Relaxed structures: Nb2Ga

In Nb2Ga, a fraction x of the Nb atoms was replaced by Ta. Every composition used one cell of 6 atoms with 4 of these sites, and the atoms and the lattice relaxed.

Nb2Ga (started in I4/mmm), relaxed in N12 (VASP):
{"group": "Fmmm", "cell": {"a": 4.854, "b": 4.856, "c": 8.585}, "sites": [["Ga", "4a", 0, 0, 0], ["Nb", "8i", 0, 0, 0.3352]]}

TaNb3Ga2 (Amm2), relaxed in PBEsol (VASP):
{"group": "Amm2", "cell": {"a": 4.822, "b": 4.821, "c": 8.624}, "sites": [["Ga", "2a", 0, 0, 0.9999], ["Ga", "2b", 0.5, 0, 0.5], ["Nb", "2a", 0, 0, 0.335], ["Nb", "2a", 0, 0, 0.6652], ["Nb", "2b", 0.5, 0, 0.8351], ["Ta", "2b", 0.5, 0, 0.1648]]}

TaNb3Ga2 (Amm2), relaxed in N12 (VASP):
{"group": "Amm2", "cell": {"a": 4.843, "b": 4.843, "c": 8.619}, "sites": [["Ga", "2a", 0, 0, 0], ["Ga", "2b", 0.5, 0, 0.4999], ["Nb", "2a", 0, 0, 0.3346], ["Nb", "2a", 0, 0, 0.6656], ["Nb", "2b", 0.5, 0, 0.1651], ["Ta", "2b", 0.5, 0, 0.8347]]}

TaNbGa (Fmm2), relaxed in r2SCAN (VASP):
{"group": "Fmm2", "cell": {"a": 4.836, "b": 4.84, "c": 8.748}, "sites": [["Ga", "4a", 0, 0, 0], ["Nb", "4a", 0, 0, 0.335], ["Ta", "4a", 0, 0, 0.665]]}

TaNbGa (Fmm2), relaxed in PBEsol (VASP):
{"group": "Fmm2", "cell": {"a": 4.811, "b": 4.814, "c": 8.662}, "sites": [["Ga", "4a", 0, 0, 0.9998], ["Nb", "4a", 0, 0, 0.335], ["Ta", "4a", 0, 0, 0.6652]]}

TaNbGa (Fmm2), relaxed in N12 (VASP):
{"group": "Fmm2", "cell": {"a": 4.827, "b": 4.83, "c": 8.652}, "sites": [["Ga", "4a", 0, 0, 0.0004], ["Nb", "4a", 0, 0, 0.3346], ["Ta", "4a", 0, 0, 0.665]]}

Ta3NbGa2 (Amm2), relaxed in PBEsol (VASP):
{"group": "Amm2", "cell": {"a": 4.81, "b": 4.806, "c": 8.68}, "sites": [["Ga", "2a", 0, 0, 0.0003], ["Ga", "2b", 0.5, 0, 0.5], ["Nb", "2b", 0.5, 0, 0.1655], ["Ta", "2a", 0, 0, 0.335], ["Ta", "2a", 0, 0, 0.6649], ["Ta", "2b", 0.5, 0, 0.8345]]}

Ta3NbGa2 (Amm2), relaxed in N12 (VASP):
{"group": "Amm2", "cell": {"a": 4.824, "b": 4.822, "c": 8.664}, "sites": [["Ga", "2a", 0, 0, 0.0003], ["Ga", "2b", 0.5, 0, 0.4996], ["Nb", "2b", 0.5, 0, 0.1658], ["Ta", "2a", 0, 0, 0.3347], ["Ta", "2a", 0, 0, 0.6658], ["Ta", "2b", 0.5, 0, 0.8338]]}

Ta2Ga (I4/mmm), relaxed in r2SCAN (VASP):
{"group": "I4/mmm", "cell": {"a": 3.415, "c": 8.754}, "sites": [["Ga", "2a", 0, 0, 0], ["Ta", "4e", 0, 0, 0.335]]}

Ta2Ga (started in I4/mmm), relaxed in PBEsol (VASP):
{"group": "Fmmm", "cell": {"a": 4.803, "b": 4.805, "c": 8.694}, "sites": [["Ga", "4a", 0, 0, 0], ["Ta", "8i", 0, 0, 0.3348]]}

Ta2Ga (I4/mmm), relaxed in N12 (VASP):
{"group": "I4/mmm", "cell": {"a": 3.407, "c": 8.671}, "sites": [["Ga", "2a", 0, 0, 0], ["Ta", "4e", 0, 0, 0.3339]]}
